Ag2PbMo2O8 (R-3m)

Ag2PbMo2O8 was built from Tl2PbMo2O8 (R-3m) by replacing Tl by Ag.

How was it computed?
The geometry is from r2SCAN (VASP, 520 eV cutoff) under symmetry constraints. Single-point runs followed with the hybrid HSE06 (VASP). Values from PBEsol (Quantum ESPRESSO) follow a separate relaxation.

Computing times, on virtual CPUs of a shared Intel Xeon server
Method | k-points | One run
r2SCAN (VASP) | 5×5×5 | not given
PBEsol (Quantum ESPRESSO) | 5×5×5 | 2.8 min on 8 CPUs
OFR2 (VASP) | 5×5×5 | not given
revTPSS (VASP) | 5×5×5 | not given
HSE06 (VASP) | 3×3×3 | not given
One run is the wall time to compute the 13-atom cell from scratch, at fixed geometry with those k-points, plus any analysis of its bands, orbitals and charges, which differs between methods.

A machine-learned potential finds that this structure, once disturbed, distorts and gains at least 37 meV per atom. Spin-orbit coupling is left out of the properties listed below, though the crystal holds Pb.

Where are the atoms?
The crystal is trigonal (R-3m). Its primitive cell in fractional coordinates:
a, b, c = 6.007, 6.007, 7.186 Å; α, β, γ = 114.7°, 90°, 120°
O 0.694 0.3879 0.0819
O 0.306 0.6121 0.9181
O 0.7541 0.0207 0.2874
O 0.2459 0.9793 0.7126
O 0.2666 0.5333 0.2874
O 0.7334 0.4667 0.7126
O 0.2666 0.0207 0.2874
O 0.7334 0.9793 0.7126
Mo 0.6007 0.2013 0.802
Mo 0.3993 0.7987 0.198
Ag 0.8136 0.6272 0.4408
Ag 0.1864 0.3728 0.5592
Pb 0 0 0

What does the calculation predict?
Method | Band gap (eV) | Formation energy (eV/atom) | Volume per atom (Å³) | Harmonic-mean hole mass (m_e)
r2SCAN | 2.95 | −1.606 | 15.13 | 0.83
HSE06 | 3.84 | n/a | n/a | n/a
PBEsol | 2.45 | −1.436 | 14.86 | 0.77

In r2SCAN the gap is nearly direct; the conduction edge is mainly Mo d and Ag s. The machine-learned potential MACE-MPA-0 disagrees on the volume per atom, giving 16.29 Å³.

What is known of its stability?
At 0 K, the machine-learned potential MACE-MPA-0 finds it unstable, with imaginary vibration in a supercell of 52 atoms (down to 55i cm⁻¹).